SrCu2PF8 (P-1)

This crystal was built from SrAg2BiF8 (P-1) by replacing Ag by Cu, then replacing Bi by P.

Method
Structure relaxed by r2SCAN in the program VASP. Relaxed separately: PBEsol (GPAW).

Computing times, on virtual CPUs of a shared Intel Xeon server
Method | k-points | One run
r2SCAN (VASP) | 8×6×4 | not given
PBEsol (GPAW) | 8×6×4 | 2.8 min on 8 CPUs
TM (VASP) | 8×6×4 | not given
PBEsol+DMFT (w2dynamics) | 8×8×6 | not given
One run is the wall time to compute the 12-atom cell from scratch, at fixed geometry with those k-points, plus any analysis of its bands, orbitals and charges, which differs between methods. DMFT's k-points and times are for primitive cells, which can have fewer atoms, and one run covers its bands and all the iterations of its loop.

An atom moved by 0.9 Å as the cell relaxed, so its bonds may not be those that it was built with. The cell's proportions changed by 46% as it relaxed. A machine-learned potential finds that this structure, once disturbed, distorts and gains at least 137 meV per atom. The relaxed crystal lies within 0.1 Å of the higher symmetry C2/m. In a test of crystals so near a higher symmetry, about one in twenty had stopped over 1 meV per atom short of its minimum. The formation energy's elemental references include orthorhombic P. The density of states is a broadened average over interpolated bands, and can be 20% or more from the value at the Fermi level itself.

Properties
Property | Method and value
Formation energy (eV/atom) | r2SCAN gives −2.253, PBEsol gives −2.063
Volume per atom (Å³) | r2SCAN gives 14.21, PBEsol gives 14.28
Density of states within 0.4 eV of E_F (states/eV per atom) | r2SCAN gives 0.31, PBEsol gives 0.31

It has no band gap in r2SCAN, and the states at the Fermi level are mainly Cu d. Local-orbital PBEsol in the program SIESTA has no result, as its relaxation didn't settle in 14 steps. The machine-learned potential SevenNet-l3i5 has no result, as its cell changes shape by over a third as it relaxes. Dynamical mean-field theory (PBEsol+DMFT in w2dynamics; U = 9.4 eV and J = 0.98 eV on Cu d; a static U of 12 eV on F p and 2 eV on P p) describes the paramagnet at 600 K. Such results depend on U and J, and some true Mott insulators stay metals. The paramagnet is a Fermi liquid. It has a mass enhancement of 1.0 and no large unscreened d moment.

Structure
The crystal is triclinic (P-1). Its primitive cell in POSCAR format:
SrCu2PF8
1.0
4.9497 -0.0917 0.1823
0.4875 4.9642 0.0274
0.4406 0.6553 6.9464
F Sr Cu P
8 1 2 1
Direct
0.2016 0.8027 0.7029
0.7984 0.1973 0.2971
0.1957 0.7966 0.2998
0.8043 0.2034 0.7002
0.2583 0.2551 0.4532
0.7417 0.7449 0.5468
0.3298 0.3216 0.9731
0.6702 0.6784 0.0269
0 0 0
0.4747 0.4757 0.2473
0.5253 0.5243 0.7527
0 0 0.5